Monoclinic LuY5Bi6 from first principles

This crystal was built from LaY5Bi6 (C2/m) by replacing La by Lu.

Method
r2SCAN: meta-GGA DFT (VASP), gave the structure
PBEsol: plane-wave DFT (VASP), relaxed for itself
PET-OMAD-S: machine-learned potential, relaxed for itself

Computing times, on virtual CPUs of a shared Intel Xeon server
Method | k-points | One run
r2SCAN (VASP) | 5×5×5 | not given
r2SCAN (GPAW) | 5×5×5 | 14 min on 8 CPUs
PBEsol (VASP) | 5×5×5 | not given
MGGAC (VASP) | 5×5×5 | not given
PET-OMAD-S | n/a | under 1 s on 1 CPU
One run is the wall time to compute the 12-atom cell from scratch, at fixed geometry with those k-points, plus any analysis of its bands, orbitals and charges, which differs between methods.

The density of states is a broadened average over interpolated bands, and can be 20% or more from the value at the Fermi level itself. The k-mesh alone can make changes of about 3% in the density of states, so its trend here is hardly resolved.

Structure
The crystal is monoclinic (C2/m). Its primitive cell in extended XYZ format, in Å:
12
Lattice="3.8588 -6.6819 0.0015 3.8588 6.6819 0.0015 -2.5731 0 7.2807" pbc="T T T"
Y 2.572 0 3.642
Y 3.859 -2.221 0.002
Y 3.859 2.221 0.002
Y 2.572 -4.437 3.642
Y 2.572 4.437 3.642
Lu 0 0 0
Bi -0.025 0 5.469
Bi 5.17 0 1.815
Bi 3.871 -2.208 5.479
Bi 1.274 2.208 1.805
Bi 1.274 -2.208 1.805
Bi 3.871 2.208 5.479

Properties
Formation energy (eV/atom): r2SCAN gives −1.112, PBEsol gives −0.927, PET-OMAD-S gives −0.905
Volume per atom (Å³): r2SCAN gives 31.29, PBEsol gives 30.09, PET-OMAD-S gives 30.25
Bulk modulus (GPa): PET-OMAD-S gives 56
Density of states within 0.4 eV of E_F (states/eV per atom): r2SCAN gives 0.12, PBEsol gives 0.17

It has no band gap in r2SCAN, and the states at the Fermi level are mainly Y d and Bi p.

Stability
At 0 K, PET-OMAD-S finds no imaginary vibration at the zone centre.